Relaxed structures: Zn2STe

In Zn2STe, every Zn atom was replaced by Mg, Cd or Hg. Each began in the structure of Zn2STe, and the atoms and the lattice relaxed within its symmetry.

Zn2STe (R3m), relaxed in AM05 (Quantum ESPRESSO):
{"group": "R3m", "cell": {"a": 4.053, "c": 19.888}, "sites": [["S", "3a", 0, 0, 0.8755], ["Te", "3a", 0, 0, 0.3736], ["Zn", "3a", 0, 0, 0.2414], ["Zn", "3a", 0, 0, 0.7595]]}

Zn2STe (R3m), relaxed in PBE (CP2K):
{"group": "R3m", "cell": {"a": 4.131, "c": 20.246}, "sites": [["S", "3a", 0, 0, 0.8754], ["Te", "3a", 0, 0, 0.3737], ["Zn", "3a", 0, 0, 0.2414], ["Zn", "3a", 0, 0, 0.7594]]}

Mg2STe (R3m), relaxed in PBEsol (VASP):
{"group": "R3m", "cell": {"a": 4.256, "c": 21.067}, "sites": [["Mg", "3a", 0, 0, 0.2405], ["Mg", "3a", 0, 0, 0.7606], ["S", "3a", 0, 0, 0.8765], ["Te", "3a", 0, 0, 0.3724]]}

Mg2STe (R3m), relaxed in AM05 (Quantum ESPRESSO):
{"group": "R3m", "cell": {"a": 4.273, "c": 21.142}, "sites": [["Mg", "3a", 0, 0, 0.2406], ["Mg", "3a", 0, 0, 0.7604], ["S", "3a", 0, 0, 0.8763], ["Te", "3a", 0, 0, 0.3727]]}

Cd2STe (R3m), relaxed in AM05 (Quantum ESPRESSO):
{"group": "R3m", "cell": {"a": 4.376, "c": 21.548}, "sites": [["Cd", "3a", 0, 0, 0.2411], ["Cd", "3a", 0, 0, 0.7581], ["S", "3a", 0, 0, 0.1239], ["Te", "3a", 0, 0, 0.627]]}

Cd2STe (R3m), relaxed in PBE (CP2K):
{"group": "R3m", "cell": {"a": 4.456, "c": 21.94}, "sites": [["Cd", "3a", 0, 0, 0.2412], ["Cd", "3a", 0, 0, 0.7579], ["S", "3a", 0, 0, 0.124], ["Te", "3a", 0, 0, 0.6269]]}

Hg2STe (R3m), relaxed in AM05 (Quantum ESPRESSO):
{"group": "R3m", "cell": {"a": 4.406, "c": 21.704}, "sites": [["Hg", "3a", 0, 0, 0.241], ["Hg", "3a", 0, 0, 0.7574], ["S", "3a", 0, 0, 0.1245], ["Te", "3a", 0, 0, 0.627]]}

Hg2STe (R3m), relaxed in PBE (CP2K):
{"group": "R3m", "cell": {"a": 4.49, "c": 22.091}, "sites": [["Hg", "3a", 0, 0, 0.241], ["Hg", "3a", 0, 0, 0.7575], ["S", "3a", 0, 0, 0.1245], ["Te", "3a", 0, 0, 0.627]]}
